Relaxed structures: LiTiPtGa

In LiTiPtGa, a fraction x of the Ga atoms was replaced by Al. Every composition used one cell of 16 atoms with 4 of these sites, and the atoms and the lattice relaxed.

Li4Ti4Pt4AlGa3 (I4mm), unstable to distortion according to a learned potential, relaxed in PBEsol (VASP):
{"group": "I4mm", "cell": {"a": 6.468, "c": 11.278}, "sites": [["Al", "2a", 0, 0, 0.1326], ["Ga", "2a", 0, 0, 0.6375], ["Ga", "4b", 0, 0.5, 0.3614], ["Li", "8c", 0.2496, 0.2496, 0.7509], ["Pt", "8c", 0.2466, 0.2466, 0.001], ["Ti", "2a", 0, 0, 0.3922], ["Ti", "2a", 0, 0, 0.8853], ["Ti", "4b", 0, 0.5, 0.1111]]}

Li2Ti2Pt2AlGa (P4mm), relaxed in r2SCAN (VASP):
{"group": "P4mm", "cell": {"a": 4.596, "c": 5.698}, "sites": [["Al", "1a", 0, 0, 0.2382], ["Ga", "1b", 0.5, 0.5, 0.7777], ["Li", "2c", 0, 0.5, 0.9961], ["Pt", "2c", 0, 0.5, 0.4952], ["Ti", "1a", 0, 0, 0.7246], ["Ti", "1b", 0.5, 0.5, 0.2769]]}

Li2Ti2Pt2AlGa (P4mm), relaxed in PBEsol (VASP):
{"group": "P4mm", "cell": {"a": 4.557, "c": 5.683}, "sites": [["Al", "1a", 0, 0, 0.2382], ["Ga", "1b", 0.5, 0.5, 0.7759], ["Li", "2c", 0, 0.5, 0.9965], ["Pt", "2c", 0, 0.5, 0.4959], ["Ti", "1a", 0, 0, 0.727], ["Ti", "1b", 0.5, 0.5, 0.274]]}

Li4Ti4Pt4Al3Ga (I4mm), unstable to distortion according to a learned potential, relaxed in PBEsol (VASP):
{"group": "I4mm", "cell": {"a": 6.426, "c": 11.445}, "sites": [["Al", "2a", 0, 0, 0.8688], ["Al", "4b", 0, 0.5, 0.1302], ["Ga", "2a", 0, 0, 0.364], ["Li", "8c", 0.2496, 0.2496, 0.2509], ["Pt", "8c", 0.2462, 0.2462, 0.0011], ["Ti", "2a", 0, 0, 0.1183], ["Ti", "2a", 0, 0, 0.6113], ["Ti", "4b", 0, 0.5, 0.3849]]}

LiTiPtAl (P4/nmm), relaxed in r2SCAN (VASP):
{"group": "P4/nmm", "origin": 2, "cell": {"a": 4.561, "c": 5.781}, "sites": [["Al", "2c", 0.25, 0.25, 0.2417], ["Li", "2a", 0.25, 0.75, 0], ["Pt", "2b", 0.25, 0.75, 0.5], ["Ti", "2c", 0.25, 0.25, 0.7328]]}

LiTiPtAl (P4/nmm), relaxed in PBEsol (VASP):
{"group": "P4/nmm", "origin": 2, "cell": {"a": 4.523, "c": 5.771}, "sites": [["Al", "2c", 0.25, 0.25, 0.2415], ["Li", "2a", 0.25, 0.75, 0], ["Pt", "2b", 0.25, 0.75, 0.5], ["Ti", "2c", 0.25, 0.25, 0.7348]]}
